Relaxed structures: HfZrN2

Shear strain was applied to HfZrN2 between [100] and [001]. The strain is the decrease of the right angle between them, in hundredths of a radian. Indices refer to the conventional cell of the ordered crystal (P4/nmm). On the cubic axes of the simpler crystal in which Zr and Hf aren't told apart, [001] is of the type <100> and [100] is of the type <110>. Only the atoms relaxed in the strained cells.

HfZrN2 (P4/nmm), +1.2% shear strain between [100] and [001], relaxed in PBEsol (VASP):
{"group": "P2_1/m", "cell": {"a": 3.2, "b": 3.2, "c": 9.037, "beta": 90.69}, "sites": [["Hf", "2e", 0.2503, 0.75, 0.6262], ["N", "2e", 0.2495, 0.75, 0.3782], ["N", "2e", 0.2504, 0.75, 0.8714], ["Zr", "2e", 0.2496, 0.75, 0.1236]]}

HfZrN2 (P4/nmm), +2.4% shear strain between [100] and [001], relaxed in PBEsol (VASP):
{"group": "P2_1/m", "cell": {"a": 3.2, "b": 3.2, "c": 9.037, "beta": 91.38}, "sites": [["Hf", "2e", 0.2507, 0.75, 0.6262], ["N", "2e", 0.2491, 0.75, 0.3782], ["N", "2e", 0.2508, 0.75, 0.8714], ["Zr", "2e", 0.2493, 0.75, 0.1236]]}

HfZrN2 (P4/nmm), +3.6% shear strain between [100] and [001], relaxed in PBEsol (VASP):
{"group": "P2_1/m", "cell": {"a": 3.2, "b": 3.2, "c": 9.038, "beta": 92.06}, "sites": [["Hf", "2e", 0.251, 0.75, 0.6262], ["N", "2e", 0.2486, 0.75, 0.3782], ["N", "2e", 0.2512, 0.75, 0.8715], ["Zr", "2e", 0.2489, 0.75, 0.1236]]}
